Relaxed structures: MgZn4SSe4

Hydrostatic pressure was applied to MgZn4SSe4. The atoms and the lattice relaxed at each pressure.

MgZn4SSe4 (R3m), relaxed in LDA (SIESTA):
{"group": "R3m", "cell": {"a": 3.939, "c": 48.477}, "sites": [["Mg", "3a", 0, 0, 0.6016], ["S", "3a", 0, 0, 0.0519], ["Se", "3a", 0, 0, 0.2477], ["Se", "3a", 0, 0, 0.4481], ["Se", "3a", 0, 0, 0.6542], ["Se", "3a", 0, 0, 0.8479], ["Zn", "3a", 0, 0, 0.0046], ["Zn", "3a", 0, 0, 0.198], ["Zn", "3a", 0, 0, 0.398], ["Zn", "3a", 0, 0, 0.7981]]}

MgZn4SSe4 (R3m), at 1.5 GPa, relaxed in r2SCAN (our DFT code):
{"group": "R3m", "cell": {"a": 3.97, "c": 48.874}, "sites": [["Mg", "3a", 0, 0, 0.3987], ["S", "3a", 0, 0, 0.9486], ["Se", "3a", 0, 0, 0.1518], ["Se", "3a", 0, 0, 0.3465], ["Se", "3a", 0, 0, 0.5516], ["Se", "3a", 0, 0, 0.752], ["Zn", "3a", 0, 0, 0.2016], ["Zn", "3a", 0, 0, 0.6015], ["Zn", "3a", 0, 0, 0.8017], ["Zn", "3a", 0, 0, 0.996]]}

MgZn4SSe4 (R3m), at 1.5 GPa, relaxed in PBEsol (our DFT code):
{"group": "R3m", "cell": {"a": 3.946, "c": 48.694}, "sites": [["Mg", "3a", 0, 0, 0.3986], ["S", "3a", 0, 0, 0.9484], ["Se", "3a", 0, 0, 0.152], ["Se", "3a", 0, 0, 0.3462], ["Se", "3a", 0, 0, 0.5517], ["Se", "3a", 0, 0, 0.7524], ["Zn", "3a", 0, 0, 0.2016], ["Zn", "3a", 0, 0, 0.6015], ["Zn", "3a", 0, 0, 0.802], ["Zn", "3a", 0, 0, 0.9957]]}

MgZn4SSe4 (R3m), at 1.5 GPa, relaxed in LDA (SIESTA):
{"group": "R3m", "cell": {"a": 3.913, "c": 48.184}, "sites": [["Mg", "3a", 0, 0, 0.3983], ["S", "3a", 0, 0, 0.9481], ["Se", "3a", 0, 0, 0.1522], ["Se", "3a", 0, 0, 0.3458], ["Se", "3a", 0, 0, 0.552], ["Se", "3a", 0, 0, 0.7523], ["Zn", "3a", 0, 0, 0.2019], ["Zn", "3a", 0, 0, 0.6021], ["Zn", "3a", 0, 0, 0.802], ["Zn", "3a", 0, 0, 0.9953]]}

MgZn4SSe4 (R3m), at 3 GPa, relaxed in r2SCAN (our DFT code):
{"group": "R3m", "cell": {"a": 3.942, "c": 48.555}, "sites": [["Mg", "3a", 0, 0, 0.3987], ["S", "3a", 0, 0, 0.9485], ["Se", "3a", 0, 0, 0.1518], ["Se", "3a", 0, 0, 0.3465], ["Se", "3a", 0, 0, 0.5517], ["Se", "3a", 0, 0, 0.752], ["Zn", "3a", 0, 0, 0.2016], ["Zn", "3a", 0, 0, 0.6016], ["Zn", "3a", 0, 0, 0.8017], ["Zn", "3a", 0, 0, 0.996]]}

MgZn4SSe4 (R3m), at 3 GPa, relaxed in PBEsol (our DFT code):
{"group": "R3m", "cell": {"a": 3.919, "c": 48.376}, "sites": [["Mg", "3a", 0, 0, 0.3985], ["S", "3a", 0, 0, 0.9484], ["Se", "3a", 0, 0, 0.152], ["Se", "3a", 0, 0, 0.3462], ["Se", "3a", 0, 0, 0.5517], ["Se", "3a", 0, 0, 0.7524], ["Zn", "3a", 0, 0, 0.2017], ["Zn", "3a", 0, 0, 0.6016], ["Zn", "3a", 0, 0, 0.8019], ["Zn", "3a", 0, 0, 0.9957]]}

MgZn4SSe4 (R3m), at 3 GPa, relaxed in LDA (SIESTA):
{"group": "R3m", "cell": {"a": 3.889, "c": 47.898}, "sites": [["Mg", "3a", 0, 0, 0.3983], ["S", "3a", 0, 0, 0.948], ["Se", "3a", 0, 0, 0.1522], ["Se", "3a", 0, 0, 0.3458], ["Se", "3a", 0, 0, 0.552], ["Se", "3a", 0, 0, 0.7523], ["Zn", "3a", 0, 0, 0.2019], ["Zn", "3a", 0, 0, 0.6021], ["Zn", "3a", 0, 0, 0.802], ["Zn", "3a", 0, 0, 0.9953]]}

MgZn4SSe4 (R3m), at 4.5 GPa, relaxed in r2SCAN (our DFT code):
{"group": "R3m", "cell": {"a": 3.917, "c": 48.262}, "sites": [["Mg", "3a", 0, 0, 0.3986], ["S", "3a", 0, 0, 0.9485], ["Se", "3a", 0, 0, 0.1518], ["Se", "3a", 0, 0, 0.3465], ["Se", "3a", 0, 0, 0.5517], ["Se", "3a", 0, 0, 0.752], ["Zn", "3a", 0, 0, 0.2016], ["Zn", "3a", 0, 0, 0.6016], ["Zn", "3a", 0, 0, 0.8017], ["Zn", "3a", 0, 0, 0.9959]]}

MgZn4SSe4 (R3m), at 4.5 GPa, relaxed in PBEsol (our DFT code):
{"group": "R3m", "cell": {"a": 3.893, "c": 48.086}, "sites": [["Mg", "3a", 0, 0, 0.3984], ["S", "3a", 0, 0, 0.9483], ["Se", "3a", 0, 0, 0.152], ["Se", "3a", 0, 0, 0.3462], ["Se", "3a", 0, 0, 0.5518], ["Se", "3a", 0, 0, 0.7523], ["Zn", "3a", 0, 0, 0.2017], ["Zn", "3a", 0, 0, 0.6017], ["Zn", "3a", 0, 0, 0.8019], ["Zn", "3a", 0, 0, 0.9957]]}

MgZn4SSe4 (R3m), at 4.5 GPa, relaxed in LDA (SIESTA):
{"group": "R3m", "cell": {"a": 3.867, "c": 47.644}, "sites": [["Mg", "3a", 0, 0, 0.6018], ["S", "3a", 0, 0, 0.052], ["Se", "3a", 0, 0, 0.2477], ["Se", "3a", 0, 0, 0.4479], ["Se", "3a", 0, 0, 0.6541], ["Se", "3a", 0, 0, 0.8478], ["Zn", "3a", 0, 0, 0.0047], ["Zn", "3a", 0, 0, 0.198], ["Zn", "3a", 0, 0, 0.3978], ["Zn", "3a", 0, 0, 0.7981]]}
